Relaxed structures: RbMgAuTe2

In RbMgAuTe2, every Te atom was replaced by S or Se. Each began in the structure of RbMgAuTe2, and the atoms and the lattice relaxed within its symmetry.

RbMgAuTe2 (Cmme), relaxed in WC (GPAW):
{"group": "Cmme", "cell": {"a": 6.714, "b": 15.133, "c": 6.485}, "sites": [["Au", "4d", 0, 0, 0.5], ["Mg", "4a", 0.25, 0, 0], ["Rb", "4g", 0, 0.25, 0.7213], ["Te", "8m", 0, 0.1193, 0.2145]]}

RbMgAuTe2 (Cmme), relaxed in SOGGA (VASP):
{"group": "Cmme", "cell": {"a": 6.655, "b": 15.145, "c": 6.392}, "sites": [["Au", "4d", 0, 0, 0.5], ["Mg", "4a", 0.25, 0, 0], ["Rb", "4g", 0, 0.25, 0.7224], ["Te", "8m", 0, 0.1203, 0.2161]]}

RbMgAuS2 (Cmme), relaxed in PBEsol (our DFT code):
{"group": "Cmme", "cell": {"a": 6.321, "b": 13.794, "c": 5.721}, "sites": [["Au", "4d", 0, 0, 0.5], ["Mg", "4a", 0.25, 0, 0], ["Rb", "4g", 0, 0.25, 0.7229], ["S", "8m", 0, 0.1121, 0.1995]]}

RbMgAuS2 (Cmme), relaxed in WC (GPAW):
{"group": "Cmme", "cell": {"a": 6.32, "b": 13.798, "c": 5.751}, "sites": [["Au", "4d", 0, 0, 0.5], ["Mg", "4a", 0.25, 0, 0], ["Rb", "4g", 0, 0.25, 0.7224], ["S", "8m", 0, 0.1124, 0.1976]]}

RbMgAuS2 (Cmme), relaxed in SOGGA (VASP):
{"group": "Cmme", "cell": {"a": 6.281, "b": 13.784, "c": 5.662}, "sites": [["Au", "4d", 0, 0, 0.5], ["Mg", "4a", 0.25, 0, 0], ["Rb", "4g", 0, 0.25, 0.7217], ["S", "8m", 0, 0.113, 0.2002]]}

RbMgAuSe2 (Cmme), relaxed in PBEsol (our DFT code):
{"group": "Cmme", "cell": {"a": 6.463, "b": 14.247, "c": 5.956}, "sites": [["Au", "4d", 0, 0, 0.5], ["Mg", "4a", 0.25, 0, 0], ["Rb", "4g", 0, 0.25, 0.7183], ["Se", "8m", 0, 0.1167, 0.2035]]}

RbMgAuSe2 (Cmme), relaxed in WC (GPAW):
{"group": "Cmme", "cell": {"a": 6.463, "b": 14.25, "c": 5.984}, "sites": [["Au", "4d", 0, 0, 0.5], ["Mg", "4a", 0.25, 0, 0], ["Rb", "4g", 0, 0.25, 0.7176], ["Se", "8m", 0, 0.1171, 0.202]]}

RbMgAuSe2 (Cmme), relaxed in SOGGA (VASP):
{"group": "Cmme", "cell": {"a": 6.415, "b": 14.247, "c": 5.899}, "sites": [["Au", "4d", 0, 0, 0.5], ["Mg", "4a", 0.25, 0, 0], ["Rb", "4g", 0, 0.25, 0.718], ["Se", "8m", 0, 0.1177, 0.2041]]}

RbMgAuSe2 (Cmme), held on the lattice of RbMgAuTe2, relaxed in r2SCAN (our DFT code):
{"group": "Cmme", "cell": {"a": 6.823, "b": 15.289, "c": 6.634}, "sites": [["Au", "4d", 0, 0, 0.5], ["Mg", "4a", 0.25, 0, 0], ["Rb", "4g", 0, 0.25, 0.7435], ["Se", "8m", 0, 0.0979, 0.205]]}

RbMgAuSe2 (Cmme), held on the lattice of RbMgAuTe2, relaxed in PBEsol (our DFT code):
{"group": "Cmme", "cell": {"a": 6.712, "b": 15.134, "c": 6.47}, "sites": [["Au", "4d", 0, 0, 0.5], ["Mg", "4a", 0.25, 0, 0], ["Rb", "4g", 0, 0.25, 0.7409], ["Se", "8m", 0, 0.1019, 0.2067]]}

RbMgAuSe2 (Cmme), held on the lattice of RbMgAuTe2, relaxed in WC (GPAW):
{"group": "Cmme", "cell": {"a": 6.713, "b": 15.133, "c": 6.485}, "sites": [["Au", "4d", 0, 0, 0.5], ["Mg", "4a", 0.25, 0, 0], ["Rb", "4g", 0, 0.25, 0.7412], ["Se", "8m", 0, 0.1024, 0.2051]]}

RbMgAuSe2 (Cmme), held on the lattice of RbMgAuTe2, relaxed in SOGGA (VASP):
{"group": "Cmme", "cell": {"a": 6.654, "b": 15.144, "c": 6.393}, "sites": [["Au", "4d", 0, 0, 0.5], ["Mg", "4a", 0.25, 0, 0], ["Rb", "4g", 0, 0.25, 0.7392], ["Se", "8m", 0, 0.1032, 0.2073]]}
